Relaxed structures: Ni3Cu5In4

Films of Ni3Cu5In4 with (10-10) faces were cut to different thicknesses. Each has the bulk's composition, and bare surfaces. The in-plane lattice was held at the bulk's, and all atoms relaxed.

Ni3Cu5In4 (P-3m1), relaxed in PBEsol:
{"group": "P-3m1", "cell": {"a": 4.286, "c": 10.57}, "sites": [["Cu", "1a", 0, 0, 0], ["Cu", "2c", 0, 0, 0.2538], ["Cu", "2d", "1/3", "2/3", 0.1675], ["In", "2d", "1/3", "2/3", 0.4094], ["In", "2d", "1/3", "2/3", 0.9015], ["Ni", "1b", 0, 0, 0.5], ["Ni", "2d", "1/3", "2/3", 0.6603]]}

Ni3Cu5In4 (P-3m1), relaxed in r2SCAN+rVV10:
{"group": "P-3m1", "cell": {"a": 4.286, "c": 10.57}, "sites": [["Cu", "1a", 0, 0, 0], ["Cu", "2c", 0, 0, 0.2538], ["Cu", "2d", "1/3", "2/3", 0.1677], ["In", "2d", "1/3", "2/3", 0.4096], ["In", "2d", "1/3", "2/3", 0.9019], ["Ni", "1b", 0, 0, 0.5], ["Ni", "2d", "1/3", "2/3", 0.6607]]}

The (10-10) surface of Ni3Cu5In4 (P-3m1), 3.7 Å film, relaxed in r2SCAN:
12
Lattice="4.3048 0 0 0 10.6205 0 0 0 15.4743" pbc="T T F"
In 0 4.8 5.576
In 0 8.223 5.553
Ni 0 6.591 7.525
Cu 0 1.302 7.598
Cu 2.152 7.899 7.607
Cu 2.152 0 7.737
Ni 2.152 5.31 7.737
Cu 2.152 2.722 7.867
Ni 0 4.03 7.949
Cu 0 9.319 7.877
In 0 2.397 9.921
In 0 5.82 9.898

The (10-10) surface of Ni3Cu5In4 (P-3m1), 3.7 Å film, relaxed in PBEsol:
12
Lattice="4.2857 0 0 0 10.5698 0 0 0 15.4743" pbc="T T F"
In 0 4.853 5.581
In 0 8.205 5.584
Cu 0 1.29 7.574
Ni 0 6.579 7.556
Cu 2.143 7.871 7.62
Cu 2.143 0 7.737
Ni 2.143 5.285 7.737
Cu 2.143 2.698 7.855
Ni 0 3.991 7.919
Cu 0 9.28 7.9
In 0 2.364 9.89
In 0 5.717 9.894

The (10-10) surface of Ni3Cu5In4 (P-3m1), 3.7 Å film, relaxed in r2SCAN+rVV10:
12
Lattice="4.2857 0 0 0 10.5706 0 0 0 15.4743" pbc="T T F"
In 0 4.796 5.582
In 0 8.216 5.578
Ni 0 6.568 7.532
Cu 0 1.296 7.568
Cu 2.143 7.866 7.622
Cu 2.143 0 7.737
Ni 2.143 5.285 7.737
Cu 2.143 2.705 7.852
Ni 0 4.003 7.942
Cu 0 9.275 7.906
In 0 2.355 9.896
In 0 5.774 9.892

The (10-10) surface of Ni3Cu5In4 (P-3m1), 7.4 Å film, relaxed in r2SCAN:
24
Lattice="4.3048 0 0 0 10.6205 0 0 0 19.1859" pbc="T T F"
In 0 9.789 6.503
In 0 4.633 6.583
Cu 0 1.961 6.871
Ni 0 7.22 6.961
Cu 2.152 0.67 7.389
Cu 2.152 3.164 7.579
Ni 2.152 5.881 7.632
Cu 2.152 8.327 7.638
Ni 0 3.366 9.045
Cu 0 8.673 9.049
In 0 0.845 9.197
In 0 6.146 9.23
In 2.152 4.474 9.956
In 2.152 9.775 9.989
Cu 2.152 1.948 10.137
Ni 2.152 7.254 10.141
Cu 0 2.294 11.548
Ni 0 4.739 11.554
Cu 0 7.456 11.607
Cu 0 9.951 11.797
Ni 2.152 3.401 12.225
Cu 2.152 8.659 12.315
In 2.152 5.987 12.603
In 2.152 0.832 12.683

The (10-10) surface of Ni3Cu5In4 (P-3m1), 7.4 Å film, relaxed in PBEsol:
24
Lattice="4.2857 0 0 0 10.5698 0 0 0 19.1859" pbc="T T F"
In 0 9.749 6.525
In 0 4.615 6.601
Cu 0 1.952 6.891
Ni 0 7.192 6.978
Cu 2.143 0.668 7.406
Cu 2.143 3.152 7.592
Ni 2.143 5.868 7.637
Cu 2.143 8.311 7.635
Ni 0 3.346 9.059
Cu 0 8.626 9.067
In 0 0.834 9.203
In 0 6.11 9.235
In 2.143 4.46 9.951
In 2.143 9.736 9.983
Cu 2.143 1.943 10.118
Ni 2.143 7.223 10.127
Ni 0 4.702 11.549
Cu 0 2.259 11.551
Cu 0 7.418 11.594
Cu 0 9.902 11.78
Ni 2.143 3.378 12.208
Cu 2.143 8.618 12.295
In 2.143 5.955 12.585
In 2.143 0.82 12.661

The (10-10) surface of Ni3Cu5In4 (P-3m1), 7.4 Å film, relaxed in r2SCAN+rVV10:
24
Lattice="4.2857 0 0 0 10.5706 0 0 0 19.1859" pbc="T T F"
In 0 9.741 6.509
In 0 4.607 6.581
Cu 0 1.947 6.871
Ni 0 7.184 6.959
Cu 2.143 0.654 7.412
Cu 2.143 3.143 7.589
Ni 2.143 5.846 7.635
Cu 2.143 8.289 7.643
Ni 0 3.355 9.043
Cu 0 8.631 9.055
In 0 0.842 9.195
In 0 6.115 9.223
In 2.143 4.455 9.962
In 2.143 9.728 9.991
Cu 2.143 1.94 10.131
Ni 2.143 7.216 10.143
Cu 0 2.282 11.543
Ni 0 4.724 11.551
Cu 0 7.428 11.596
Cu 0 9.917 11.774
Ni 2.143 3.386 12.227
Cu 2.143 8.623 12.315
In 2.143 5.964 12.605
In 2.143 0.83 12.677

The (10-10) surface of Ni3Cu5In4 (P-3m1), 11.1 Å film, relaxed in r2SCAN:
36
Lattice="4.3048 0 0 0 10.6205 0 0 0 22.8974" pbc="T T F"
In 0 9.88 6.195
In 0 4.696 6.557
Cu 0 2.023 6.719
Ni 0 7.29 6.809
Cu 2.152 0.616 7.264
Cu 2.152 8.399 7.443
Cu 2.152 3.134 7.594
Ni 2.152 5.913 7.628
Cu 0 8.92 8.717
In 0 0.971 9.016
Ni 0 3.498 8.961
In 0 6.378 9.125
In 2.152 4.448 10.041
In 2.152 9.622 10.025
Cu 2.152 1.86 10.345
Ni 2.152 7.055 10.436
Cu 0 0 11.449
Cu 0 2.655 11.439
Ni 0 5.31 11.449
Cu 0 7.965 11.459
Ni 2.152 3.565 12.461
Cu 2.152 8.761 12.553
In 2.152 0.998 12.873
In 2.152 6.173 12.856
In 0 4.243 13.772
Ni 0 7.123 13.937
In 0 9.65 13.881
Cu 0 1.701 14.18
Ni 2.152 4.708 15.27
Cu 2.152 7.487 15.304
Cu 2.152 2.221 15.455
Cu 2.152 10.004 15.633
Ni 0 3.33 16.089
Cu 0 8.598 16.178
In 0 5.924 16.341
In 0 0.74 16.702

The (10-10) surface of Ni3Cu5In4 (P-3m1), 11.1 Å film, relaxed in PBEsol:
36
Lattice="4.2857 0 0 0 10.5698 0 0 0 22.8974" pbc="T T F"
In 0 9.835 6.243
In 0 4.673 6.587
Cu 0 2.021 6.745
Ni 0 7.262 6.837
Cu 2.143 0.623 7.286
Cu 2.143 8.375 7.483
Cu 2.143 3.128 7.622
Ni 2.143 5.899 7.643
Cu 0 8.866 8.766
In 0 0.958 9.025
Ni 0 3.474 8.995
In 0 6.337 9.137
In 2.143 4.437 10.053
In 2.143 9.588 10.051
Cu 2.143 1.867 10.324
Ni 2.143 7.034 10.432
Cu 0 0 11.449
Cu 0 2.633 11.447
Ni 0 5.285 11.449
Cu 0 7.937 11.45
Ni 2.143 3.536 12.466
Cu 2.143 8.703 12.573
In 2.143 0.981 12.846
In 2.143 6.133 12.844
In 0 4.233 13.76
Ni 0 7.095 13.902
In 0 9.612 13.872
Cu 0 1.704 14.131
Ni 2.143 4.67 15.255
Cu 2.143 7.442 15.275
Cu 2.143 2.195 15.414
Cu 2.143 9.946 15.612
Ni 0 3.308 16.061
Cu 0 8.549 16.153
In 0 5.897 16.31
In 0 0.735 16.655

The (10-10) surface of Ni3Cu5In4 (P-3m1), 11.1 Å film, relaxed in r2SCAN+rVV10:
36
Lattice="4.2857 0 0 0 10.5706 0 0 0 22.8974" pbc="T T F"
In 0 9.769 6.262
In 0 4.612 6.553
Cu 0 1.961 6.723
Ni 0 7.203 6.825
Cu 2.143 0.547 7.324
Cu 2.143 8.274 7.542
Cu 2.143 3.059 7.643
Ni 2.143 5.791 7.655
Cu 0 8.822 8.799
In 0 0.963 9.026
Ni 0 3.485 8.989
In 0 6.29 9.121
In 2.143 9.603 10.04
In 2.143 4.409 10.092
Cu 2.143 1.843 10.344
Ni 2.143 7.047 10.377
Cu 0 0 11.449
Ni 0 5.285 11.449
Cu 0 7.928 11.436
Cu 0 2.642 11.461
Ni 2.143 3.523 12.521
Cu 2.143 8.728 12.553
In 2.143 6.162 12.806
In 2.143 0.968 12.857
In 0 4.281 13.776
Ni 0 7.086 13.908
In 0 9.608 13.872
Cu 0 1.748 14.099
Ni 2.143 4.78 15.242
Cu 2.143 7.512 15.254
Cu 2.143 2.297 15.355
Cu 2.143 10.024 15.574
Ni 0 3.368 16.072
Cu 0 8.609 16.174
In 0 5.959 16.344
In 0 0.802 16.635
